Computed properties of Ti4Mn16AlGa3 (P-43m)

This crystal was derived from TiMn4Al (F-43m) by replacing 75% of the Al by Ga in an ordered pattern.

We optimised the atoms and lattice with plane-wave r2SCAN in VASP, keeping the symmetry. We then ran vdW-DF2 (VASP) on the result. For comparison we relaxed it with PBEsol (VASP) and the machine-learned potential PET-OMat-S.

Computing times, on virtual CPUs of a shared Intel Xeon server
Method | k-points | One run
r2SCAN (VASP) | 5×5×5 | 16 min on 16 CPUs
PBEsol (VASP) | 5×5×5 | 5 min on 16 CPUs
vdW-DF2 (VASP) | 5×5×5 | 19 min on 12 CPUs
PET-OMat-S | n/a | under 1 s on 1 CPU
One run is the wall time to compute the 24-atom cell from scratch, at fixed geometry with those k-points, plus any analysis of its bands, orbitals and charges, which differs between methods.

r2SCAN tends to overstate a metal's moments. The formation energy's elemental references include antiferromagnetic fcc Mn. vdW-DF2 is the second nonlocal van der Waals functional, made for molecules. The density of states is a broadened average over interpolated bands, and can be 20% or more from the value at the Fermi level itself. The spins were started parallel, and another order may lie lower. A review of the runs doubts the formation energy and density of states from vdW-DF2 (VASP), as the result may owe much to the strain of another method's geometry.

{"space_group": "P-43m (No. 215)", "abc_angstrom": [6.668, 6.668, 6.668], "angles": [90, 90, 90], "sites": [["Ga", "3d", 0, 0, 0.5], ["Al", "1b", 0.5, 0.5, 0.5], ["Ti", "4e", 0.2499, 0.2499, 0.2499], ["Mn", "12i", 0.1266, 0.3745, 0.6255], ["Mn", "4e", 0.126, 0.126, 0.874]]}

Property | Method and value
Formation energy (eV/atom) | PBEsol gives −0.231, PET-OMat-S gives −0.214
Spin moment per atom (μB) | PBEsol gives 0.01, vdW-DF2 gives 0.02
Volume per atom (Å³) | PBEsol gives 11.89, PET-OMat-S gives 12.37
Bulk modulus (GPa) | PET-OMat-S gives 181
Density of states within 0.4 eV of E_F (states/eV per atom) | PBEsol gives 1.26, vdW-DF2 gives 1.33

At 0 K, PET-OMat-S finds no imaginary vibration at the zone centre. In r2SCAN it is unstable against its elements.